Crystal record: TaNb4Ti2C7 (R-3m)

The starting structure is that of NbC (Fm-3m), with 1/7 of the Nb replaced by Ta and 2/7 of the Nb replaced by Ti in one ordered arrangement.

We optimised the atoms and lattice with plane-wave r2SCAN in our DFT code, keeping the symmetry. We then ran HLE17 (VASP) on the result. For comparison we relaxed it with PBEsol (our DFT code) and the machine-learned potential MACE-MPA-0.

Computing times, on virtual CPUs of a shared AMD EPYC server
Method | k-points | One run
r2SCAN (our DFT code) | 12×12×12 | 1.8 min on 2 CPUs
r2SCAN (VASP) | 12×12×12 | not given
PBEsol (our DFT code) | 12×12×12 | 1.7 min on 1 CPU
HLE17 (VASP) | 12×12×12 | not given
r2SCAN+rVV10+SOC (our DFT code) | 12×12×12 | 2 min on 6 CPUs
HSE06 (our DFT code) | 11×11×11 | 63 s on 16 CPUs
MACE-MPA-0 | n/a | under 1 s on 1 CPU
One run is the wall time to compute the 14-atom cell from scratch, at fixed geometry with those k-points, plus any analysis of its bands, orbitals and charges, which differs between methods.

The formation energy's elemental references include diamond-cubic C. HLE17 is the meta-GGA TPSS with its exchange raised by a quarter and its correlation halved, for band gaps. The density of states is a broadened average over interpolated bands, and can be 20% or more from the value at the Fermi level itself.

data_TaNb4Ti2C7
_symmetry_space_group_name_H-M 'R-3m'
_symmetry_Int_Tables_number 166
_cell_length_a 3.141
_cell_length_b 3.141
_cell_length_c 53.761
_cell_angle_alpha 90
_cell_angle_beta 90
_cell_angle_gamma 120
loop_
_atom_site_label
_atom_site_fract_x
_atom_site_fract_y
_atom_site_fract_z
C1 0 0 0.5
C2 0 0 0.2127
C3 0 0 0.0725
C4 0 0 0.357
Ti1 0 0 0.144
Nb1 0 0 0.43
Nb2 0 0 0.2849
Ta1 0 0 0

Property | Method and value
Formation energy (eV/atom) | r2SCAN gives −0.808, PBEsol gives −0.731, MACE-MPA-0 gives −0.662
Bulk modulus (GPa) | PBEsol gives 306, MACE-MPA-0 gives 314
Density of states within 0.4 eV of E_F (states/eV per atom) | r2SCAN gives 0.31, PBEsol gives 0.32, HLE17 gives 0.36
Shear modulus (GPa) | PBEsol gives 208, MACE-MPA-0 gives 190

At 0 K, PBEsol finds no imaginary vibration at the zone centre.